Relaxed structures: CuCl

Films of CuCl with (11-20) faces were cut to different thicknesses. Each has the bulk's composition, and bare surfaces. The in-plane lattice was held at the bulk's, and all atoms relaxed.

The (11-20) surface of CuCl (P63mc), 3.8 Å film, relaxed in PBE (VASP):
8
Lattice="6.6153 0 0 0 6.3246 0 0 0 14.9152" pbc="T T F"
Cl 5.62 3.028 6.386
Cl 0.995 6.19 6.386
Cu 5.721 0.925 7.181
Cu 0.894 4.087 7.181
Cu 2.413 0.925 7.734
Cu 4.202 4.087 7.734
Cl 2.312 3.028 8.529
Cl 4.303 6.19 8.529

The (11-20) surface of CuCl (P63mc), 5.7 Å film, relaxed in PBE (VASP):
12
Lattice="6.6153 0 0 0 6.3246 0 0 0 16.8304" pbc="T T F"
Cl 1.02 0.028 6.224
Cl 5.595 3.19 6.224
Cu 5.661 1.127 7.145
Cu 0.954 4.289 7.145
Cu 1.282 0.298 8.415
Cl 2.228 2.927 8.415
Cu 5.334 3.46 8.415
Cl 4.387 6.089 8.415
Cu 5.661 1.127 9.686
Cu 0.954 4.289 9.686
Cl 1.02 0.028 10.607
Cl 5.595 3.19 10.607

The (11-20) surface of CuCl (P63mc), 7.7 Å film, relaxed in PBE (VASP):
16
Lattice="6.6153 0 0 0 6.3246 0 0 0 18.7456" pbc="T T F"
Cl 5.38 2.983 6.379
Cl 1.236 6.145 6.379
Cu 6.059 0.942 7.097
Cu 0.557 4.105 7.097
Cu 1.822 0.851 8.338
Cu 4.793 4.014 8.338
Cl 2.227 3.129 8.394
Cl 4.389 6.292 8.394
Cu 5.129 0.851 10.408
Cl 5.534 3.129 10.352
Cu 1.486 4.014 10.408
Cl 1.081 6.292 10.352
Cu 2.751 0.942 11.648
Cu 3.864 4.105 11.648
Cl 2.072 2.983 12.367
Cl 4.543 6.145 12.367
